Relaxed structures: MgAl2O4

In MgAl2O4, one Al atom in 16 was replaced by Ti, In or Hg. All runs used one cell of 56 atoms, in which the atoms and the lattice relaxed.

MgAl2O4 (Fd-3m), relaxed in LC-ωPBE:
{"group": "Fd-3m", "origin": 2, "cell": {"a": 8.075}, "sites": [["Al", "16d", 0, 0, 0.5], ["Mg", "8a", 0.125, 0.125, 0.125], ["O", "32e", 0.0137, 0.0137, 0.7363]]}

Ti substituting for Al in MgAl2O4 (Fd-3m), 1 in 16, spin-polarized, relaxed in r2SCAN:
{"group": "R-3m", "cell": {"a": 11.46, "c": 14.098}, "sites": [["Al", "9d", 0, 0.5, 0.5], ["Al", "18f", 0, 0.25, 0], ["Al", "18h", 0.0837, 0.1673, 0.6696], ["Mg", "6c", 0, 0, 0.1235], ["Mg", "18h", 0.0022, 0.5011, 0.8747], ["O", "6c", 0, 0, 0.2615], ["O", "18h", 0.0008, 0.5004, 0.2641], ["O", "18h", 0.0774, 0.1549, 0.4053], ["O", "18h", 0.0923, 0.1847, 0.9217], ["O", "36i", 0.0191, 0.2602, 0.7466], ["Ti", "3b", 0, 0, 0.5]]}

Ti substituting for Al in MgAl2O4 (Fd-3m), 1 in 16, spin-polarized, relaxed in PBEsol:
{"group": "R-3m", "cell": {"a": 11.481, "c": 14.145}, "sites": [["Al", "9d", 0, 0.5, 0.5], ["Al", "18f", 0, 0.25, 0], ["Al", "18h", 0.0837, 0.1674, 0.6698], ["Mg", "6c", 0, 0, 0.1235], ["Mg", "18h", 0.0012, 0.5006, 0.8746], ["O", "6c", 0, 0, 0.2611], ["O", "18h", 0.0011, 0.5005, 0.2641], ["O", "18h", 0.0768, 0.1536, 0.4049], ["O", "18h", 0.0923, 0.1847, 0.9217], ["O", "36i", 0.0188, 0.2602, 0.7466], ["Ti", "3b", 0, 0, 0.5]]}

Ti substituting for Al in MgAl2O4 (Fd-3m), 1 in 16, spin-polarized, relaxed in LC-ωPBE:
{"group": "R-3m", "cell": {"a": 11.446, "c": 14.081}, "sites": [["Al", "9d", 0, 0.5, 0.5], ["Al", "18f", 0, 0.25, 0], ["Al", "18h", 0.0837, 0.1673, 0.6696], ["Mg", "6c", 0, 0, 0.1235], ["Mg", "18h", 0.0022, 0.5011, 0.8748], ["O", "6c", 0, 0, 0.2616], ["O", "18h", 0.0009, 0.5004, 0.2641], ["O", "18h", 0.0772, 0.1545, 0.4055], ["O", "18h", 0.0924, 0.1848, 0.9217], ["O", "36i", 0.0192, 0.2603, 0.7465], ["Ti", "3b", 0, 0, 0.5]]}

In substituting for Al in MgAl2O4 (Fd-3m), 1 in 16, relaxed in r2SCAN:
{"group": "R-3m", "cell": {"a": 11.476, "c": 14.19}, "sites": [["Al", "9d", 0, 0.5, 0.5], ["Al", "18f", 0, 0.25, 0], ["Al", "18h", 0.084, 0.168, 0.6723], ["In", "3b", 0, 0, 0.5], ["Mg", "6c", 0, 0, 0.1221], ["Mg", "18h", 0.003, 0.5015, 0.8747], ["O", "6c", 0, 0, 0.2592], ["O", "18h", 0.0018, 0.5009, 0.2644], ["O", "18h", 0.0793, 0.1587, 0.3995], ["O", "18h", 0.0923, 0.1847, 0.9222], ["O", "36i", 0.0197, 0.2612, 0.7475]]}

In substituting for Al in MgAl2O4 (Fd-3m), 1 in 16, relaxed in PBEsol:
{"group": "R-3m", "cell": {"a": 11.505, "c": 14.223}, "sites": [["Al", "9d", 0, 0.5, 0.5], ["Al", "18f", 0, 0.25, 0], ["Al", "18h", 0.084, 0.1679, 0.6722], ["In", "3b", 0, 0, 0.5], ["Mg", "6c", 0, 0, 0.1221], ["Mg", "18h", 0.003, 0.5015, 0.8746], ["O", "6c", 0, 0, 0.2592], ["O", "18h", 0.0018, 0.5009, 0.2643], ["O", "18h", 0.0794, 0.1588, 0.3995], ["O", "18h", 0.0923, 0.1847, 0.9222], ["O", "36i", 0.0196, 0.2612, 0.7475]]}

In substituting for Al in MgAl2O4 (Fd-3m), 1 in 16, relaxed in LC-ωPBE:
{"group": "R-3m", "cell": {"a": 11.459, "c": 14.166}, "sites": [["Al", "9d", 0, 0.5, 0.5], ["Al", "18f", 0, 0.25, 0], ["Al", "18h", 0.084, 0.1679, 0.6721], ["In", "3b", 0, 0, 0.5], ["Mg", "6c", 0, 0, 0.1222], ["Mg", "18h", 0.003, 0.5015, 0.8748], ["O", "6c", 0, 0, 0.2594], ["O", "18h", 0.0018, 0.5009, 0.2644], ["O", "18h", 0.079, 0.158, 0.4001], ["O", "18h", 0.0924, 0.1848, 0.9222], ["O", "36i", 0.0198, 0.2612, 0.7474]]}

Hg substituting for Al in MgAl2O4 (Fd-3m), 1 in 16, spin-polarized, relaxed in r2SCAN:
{"group": "R-3m", "cell": {"a": 11.477, "c": 14.263}, "sites": [["Al", "9d", 0, 0.5, 0.5], ["Al", "18f", 0, 0.2501, 0], ["Al", "18h", 0.084, 0.168, 0.6741], ["Hg", "3b", 0, 0, 0.5], ["Mg", "6c", 0, 0, 0.1211], ["Mg", "18h", 0.0028, 0.5014, 0.8741], ["O", "6c", 0, 0, 0.2573], ["O", "18h", 0.0027, 0.5014, 0.2649], ["O", "18h", 0.0813, 0.1625, 0.3935], ["O", "18h", 0.0924, 0.1847, 0.9226], ["O", "36i", 0.0199, 0.2619, 0.7483]]}

Hg substituting for Al in MgAl2O4 (Fd-3m), 1 in 16, spin-polarized, relaxed in PBEsol:
{"group": "R-3m", "cell": {"a": 11.506, "c": 14.292}, "sites": [["Al", "9d", 0, 0.5, 0.5], ["Al", "18f", 0, 0.2502, 0], ["Al", "18h", 0.084, 0.1679, 0.6739], ["Hg", "3b", 0, 0, 0.5], ["Mg", "6c", 0, 0, 0.1212], ["Mg", "18h", 0.0027, 0.5014, 0.8739], ["O", "6c", 0, 0, 0.2574], ["O", "18h", 0.0026, 0.5013, 0.2649], ["O", "18h", 0.0813, 0.1625, 0.3938], ["O", "18h", 0.0924, 0.1847, 0.9225], ["O", "36i", 0.0197, 0.2618, 0.7483]]}

Hg substituting for Al in MgAl2O4 (Fd-3m), 1 in 16, spin-polarized, relaxed in LC-ωPBE:
{"group": "R-3m", "cell": {"a": 11.459, "c": 14.23}, "sites": [["Al", "9d", 0, 0.5, 0.5], ["Al", "18f", 0, 0.2501, 0], ["Al", "18h", 0.0841, 0.1681, 0.6738], ["Hg", "3b", 0, 0, 0.5], ["Mg", "6c", 0, 0, 0.1213], ["Mg", "18h", 0.003, 0.5015, 0.8741], ["O", "6c", 0, 0, 0.2578], ["O", "18h", 0.0026, 0.5013, 0.2649], ["O", "18h", 0.0807, 0.1614, 0.3949], ["O", "18h", 0.0924, 0.1848, 0.9226], ["O", "36i", 0.02, 0.2618, 0.7482]]}
